Ta2NbRuN4 (P3m1)

This crystal was modelled from Ta2NbVN4 (P3m1; itself made from TaN by substitution) by replacing V by Ru.

How was it computed?
Structure relaxed by PBE in the program VASP. Relaxed separately: the machine-learned potential PET-OMat-S.

Computing times, on virtual CPUs of a shared server
Method | k-points | One run
PBE (VASP) | 14×14×3 | 4.5 min on 1 CPU
TPSS (VASP) | 14×14×3 | 4.9 min on 2 CPUs
PET-OMat-S | n/a | under 1 s on 1 CPU
One run is the wall time to compute the 8-atom cell from scratch, at fixed geometry with those k-points, plus any analysis of its bands, orbitals and charges, which differs between methods.

A machine-learned potential finds that this structure, once disturbed, distorts and gains at least 43 meV per atom. The density of states is a broadened average over interpolated bands, and can be 20% or more from the value at the Fermi level itself.

Where are the atoms?
The crystal is trigonal (P3m1). Its primitive cell in POSCAR format:
Ta2NbRuN4
1.0
3.2185 0 0
-1.6093 2.7873 0
0 0 11.5771
N Ru Nb Ta
4 1 1 2
Direct
0.6667 0.3333 0.1838
0 0 0.4518
0.6667 0.3333 0.6749
0 0 0.925
0.6667 0.3333 0.4871
0 0 0.279
0.6667 0.3333 0.015
0 0 0.7535

What is known of its stability?
At 0 K, PET-OMat-S finds it unstable, with imaginary vibration in a supercell of 32 atoms (down to 66i cm⁻¹).

What does the calculation predict?
Method | Formation energy (eV/atom) | Volume per atom (Å³) | Bulk modulus (GPa) | Density of states at E_F (states/eV per atom)
PBE | −0.514 | 12.98 | n/a | 0.41
PET-OMat-S | −0.549 | 13.19 | 175 | n/a

It has no band gap in PBE.